Relaxed structures: In3AlP2As2

Biaxial strain was applied to In3AlP2As2 in the (001) plane. Positive strain is tensile. Indices refer to the conventional cell of the ordered crystal (Pmm2). On the tetragonal axes of the simpler crystal in which P and As aren't told apart, (001) is of the type {001}. The atoms and the rest of the lattice relaxed, so that the only stress is the imposed one.

In3AlP2As2 (Pmm2), relaxed in PBE (VASP):
{"group": "Pmm2", "cell": {"a": 4.198, "b": 4.213, "c": 11.924}, "sites": [["Al", "1a", 0, 0, 0.4958], ["As", "1b", 0, 0.5, 0.1297], ["As", "1b", 0, 0.5, 0.609], ["In", "1a", 0, 0, 0.9957], ["In", "1d", 0.5, 0.5, 0.2642], ["In", "1d", 0.5, 0.5, 0.7447], ["P", "1c", 0.5, 0, 0.391], ["P", "1c", 0.5, 0, 0.8699]]}

In3AlP2As2 (Pmm2), -3% biaxial strain in the (001) plane, relaxed in PBE (VASP):
{"group": "Pmm2", "cell": {"a": 4.072, "b": 4.087, "c": 12.288}, "sites": [["Al", "1a", 0, 0, 0.496], ["As", "1b", 0, 0.5, 0.1295], ["As", "1b", 0, 0.5, 0.6096], ["In", "1a", 0, 0, 0.9958], ["In", "1d", 0.5, 0.5, 0.2637], ["In", "1d", 0.5, 0.5, 0.745], ["P", "1c", 0.5, 0, 0.3904], ["P", "1c", 0.5, 0, 0.87]]}

In3AlP2As2 (Pmm2), -1.5% biaxial strain in the (001) plane, relaxed in PBE (VASP):
{"group": "Pmm2", "cell": {"a": 4.135, "b": 4.15, "c": 12.108}, "sites": [["Al", "1a", 0, 0, 0.4959], ["As", "1b", 0, 0.5, 0.1296], ["As", "1b", 0, 0.5, 0.6093], ["In", "1a", 0, 0, 0.9957], ["In", "1d", 0.5, 0.5, 0.264], ["In", "1d", 0.5, 0.5, 0.7448], ["P", "1c", 0.5, 0, 0.3907], ["P", "1c", 0.5, 0, 0.87]]}

In3AlP2As2 (Pmm2), +1.5% biaxial strain in the (001) plane, relaxed in PBE (VASP):
{"group": "Pmm2", "cell": {"a": 4.261, "b": 4.276, "c": 11.736}, "sites": [["Al", "1a", 0, 0, 0.4958], ["As", "1b", 0, 0.5, 0.1298], ["As", "1b", 0, 0.5, 0.6086], ["In", "1a", 0, 0, 0.9957], ["In", "1d", 0.5, 0.5, 0.2645], ["In", "1d", 0.5, 0.5, 0.7445], ["P", "1c", 0.5, 0, 0.3914], ["P", "1c", 0.5, 0, 0.8698]]}

In3AlP2As2 (Pmm2), +3% biaxial strain in the (001) plane, relaxed in PBE (VASP):
{"group": "Pmm2", "cell": {"a": 4.324, "b": 4.34, "c": 11.542}, "sites": [["Al", "1a", 0, 0, 0.4957], ["As", "1b", 0, 0.5, 0.13], ["As", "1b", 0, 0.5, 0.6081], ["In", "1a", 0, 0, 0.9956], ["In", "1d", 0.5, 0.5, 0.265], ["In", "1d", 0.5, 0.5, 0.7441], ["P", "1c", 0.5, 0, 0.3919], ["P", "1c", 0.5, 0, 0.8696]]}

In3AlP2As2 (Pmm2), +3% biaxial strain in the (001) plane, other dimensions held, relaxed in PBE (VASP):
{"group": "Pmm2", "cell": {"a": 4.324, "b": 4.34, "c": 11.924}, "sites": [["Al", "1a", 0, 0, 0.4959], ["As", "1b", 0, 0.5, 0.1297], ["As", "1b", 0, 0.5, 0.609], ["In", "1a", 0, 0, 0.9957], ["In", "1d", 0.5, 0.5, 0.2642], ["In", "1d", 0.5, 0.5, 0.7446], ["P", "1c", 0.5, 0, 0.391], ["P", "1c", 0.5, 0, 0.8699]]}
